Relaxed structures: Au3SnSb2

One point defect at a time was put into Au3SnSb2: Au vacancy (next to 2 Sb and 4 Sn); Au vacancy (next to 5 Sb and 1 Sn); Sb-on-Au antisite (next to 5 Sb and 1 Sn). The perfect cell has 30 atoms. Its lattice was held, and the atoms relaxed.

Au3SnSb2 (I4/mmm), relaxed in PBEsol:
{"group": "I4/mmm", "cell": {"a": 3.986, "c": 17.111}, "sites": [["Au", "2a", 0, 0, 0], ["Au", "4e", 0, 0, 0.3297], ["Sb", "4e", 0, 0, 0.1611], ["Sn", "2b", 0, 0, 0.5]]}

A neutral Au vacancy (next to 2 Sb and 4 Sn) in Au3SnSb2 (I4/mmm), 30-atom cell, relaxed in r2SCAN:
{"group": "I4/m", "cell": {"a": 8.962, "c": 17.389}, "sites": [["Au", "4e", 0, 0, 0.328], ["Au", "8h", 0.1061, 0.3009, 0.5], ["Au", "16i", 0.1003, 0.298, 0.1675], ["Sb", "4e", 0, 0, 0.1687], ["Sb", "16i", 0.0976, 0.3013, 0.3391], ["Sn", "2b", 0, 0, 0.5], ["Sn", "8h", 0.1015, 0.3103, 0]]}

A neutral Au vacancy (next to 2 Sb and 4 Sn) in Au3SnSb2 (I4/mmm), 30-atom cell, relaxed in PBEsol:
{"group": "I4/m", "cell": {"a": 8.912, "c": 17.111}, "sites": [["Au", "4e", 0, 0, 0.3102], ["Au", "8h", 0.1004, 0.2981, 0.5], ["Au", "16i", 0.0978, 0.2937, 0.1693], ["Sb", "4e", 0, 0, 0.1379], ["Sb", "16i", 0.0924, 0.2974, 0.3374], ["Sn", "2b", 0, 0, 0.5], ["Sn", "8h", 0.0976, 0.3, 0]]}

A neutral Au vacancy (next to 5 Sb and 1 Sn) in Au3SnSb2 (I4/mmm), 30-atom cell, relaxed in r2SCAN:
{"group": "I4", "cell": {"a": 8.962, "c": 17.389}, "sites": [["Au", "2a", 0, 0, 0.2725], ["Au", "2a", 0, 0, 0.5984], ["Au", "8c", 0.0987, 0.2989, 0.0958], ["Au", "8c", 0.0994, 0.2979, 0.7719], ["Au", "8c", 0.114, 0.302, 0.4312], ["Sb", "2a", 0, 0, 0.4396], ["Sb", "2a", 0, 0, 0.7546], ["Sb", "8c", 0.0965, 0.2989, 0.2547], ["Sb", "8c", 0.11, 0.3249, 0.9387], ["Sn", "2a", 0, 0, 0.1132], ["Sn", "8c", 0.0996, 0.2995, 0.6058]]}

A neutral Au vacancy (next to 5 Sb and 1 Sn) in Au3SnSb2 (I4/mmm), 30-atom cell, relaxed in PBEsol:
{"group": "I4", "cell": {"a": 8.912, "c": 17.111}, "sites": [["Au", "2a", 0, 0, 0.2735], ["Au", "2a", 0, 0, 0.5984], ["Au", "8c", 0.0987, 0.2982, 0.0958], ["Au", "8c", 0.0992, 0.2969, 0.7726], ["Au", "8c", 0.1166, 0.3009, 0.4302], ["Sb", "2a", 0, 0, 0.4385], ["Sb", "2a", 0, 0, 0.7559], ["Sb", "8c", 0.0959, 0.2991, 0.2569], ["Sb", "8c", 0.1086, 0.3278, 0.9372], ["Sn", "2a", 0, 0, 0.1126], ["Sn", "8c", 0.0992, 0.2996, 0.6051]]}

A neutral Sb-on-Au antisite (next to 5 Sb and 1 Sn) in Au3SnSb2 (I4/mmm), 30-atom cell, relaxed in r2SCAN:
{"group": "I4", "cell": {"a": 8.962, "c": 17.389}, "sites": [["Au", "2a", 0, 0, 0.2727], ["Au", "2a", 0, 0, 0.5961], ["Au", "8c", 0.099, 0.3027, 0.0995], ["Au", "8c", 0.0995, 0.3012, 0.7683], ["Au", "8c", 0.1088, 0.2972, 0.4306], ["Sb", "2a", 0, 0, 0.4366], ["Sb", "2a", 0, 0, 0.757], ["Sb", "2a", 0, 0, 0.9303], ["Sb", "8c", 0.1008, 0.3004, 0.2577], ["Sb", "8c", 0.1047, 0.3158, 0.9413], ["Sn", "2a", 0, 0, 0.1108], ["Sn", "8c", 0.103, 0.2987, 0.6017]]}

A neutral Sb-on-Au antisite (next to 5 Sb and 1 Sn) in Au3SnSb2 (I4/mmm), 30-atom cell, relaxed in PBEsol:
{"group": "I4", "cell": {"a": 8.912, "c": 17.111}, "sites": [["Au", "2a", 0, 0, 0.2736], ["Au", "2a", 0, 0, 0.5965], ["Au", "8c", 0.0989, 0.3023, 0.0989], ["Au", "8c", 0.0995, 0.3008, 0.7694], ["Au", "8c", 0.1106, 0.2963, 0.43], ["Sb", "2a", 0, 0, 0.4367], ["Sb", "2a", 0, 0, 0.757], ["Sb", "2a", 0, 0, 0.9323], ["Sb", "8c", 0.1006, 0.3001, 0.2592], ["Sb", "8c", 0.1033, 0.3182, 0.9389], ["Sn", "2a", 0, 0, 0.1112], ["Sn", "8c", 0.1026, 0.2989, 0.6017]]}
